CdInAlO4 (Imma)

CdInAlO4 was modelled from CdInGaO4 (Imma; itself made from CdIn2O4 by substitution) by replacing Ga by Al.

Method
PBE: plane-wave DFT (VASP), gave the structure
HSE06@PBE: hybrid DFT (GPAW), at the PBE geometry
SevenNet-0: machine-learned potential, relaxed for itself

Computing times, on virtual CPUs of a shared server
Method | k-points | One run
PBE (VASP) | 5×5×5 | not given
HSE06@PBE (GPAW) | 3×3×3 | 5.2 min on 4 CPUs
SevenNet-0 | n/a | under 1 s on 1 CPU
One run is the wall time to compute the 14-atom cell from scratch, at fixed geometry with those k-points, plus any analysis of its bands, orbitals and charges, which differs between methods.

Structure
The crystal is orthorhombic (Imma). Its primitive cell in POSCAR format:
CdInAlO4
1.0
-3.2168 3.0474 -4.4884
3.2168 -3.0474 -4.4884
-3.2168 -3.0474 4.4884
O Al Cd In
8 2 2 2
Direct
0.2069 0.7552 0.9517
0.1964 0.2448 0.4517
0.7843 0.7993 0.015
0.7843 0.2693 0.485
0.2157 0.2007 0.985
0.2157 0.7307 0.515
0.7931 0.2448 0.0483
0.8036 0.7552 0.5483
0 0 0
0 0.5 0.5
0.6198 0.3698 0.75
0.3802 0.6302 0.25
0.5 0 0
0 0 0.5

Al has 6 O at 1.94 to 2.00 Å; Cd has 4 O at 2.19 to 2.22 Å; In has 6 O at 2.18 to 2.22 Å.

Properties
Band gap (eV): PBE gives 1.39, HSE06@PBE gives 2.83
Formation energy (eV/atom): PBE gives −1.915, SevenNet-0 gives −1.939
Volume per atom (Å³): PBE gives 12.57, SevenNet-0 gives 12.58
Bulk modulus (GPa): SevenNet-0 gives 144
Harmonic-mean electron mass (m_e): PBE gives 0.211

In PBE the gap is direct; the valence edge is mainly O p.

Experiment
A sample of this composition has been made, with a cell that fits R-3m (quoted by Murat et al., 2011).

Stability
At 0 K, SevenNet-0 finds no imaginary vibration at the zone centre.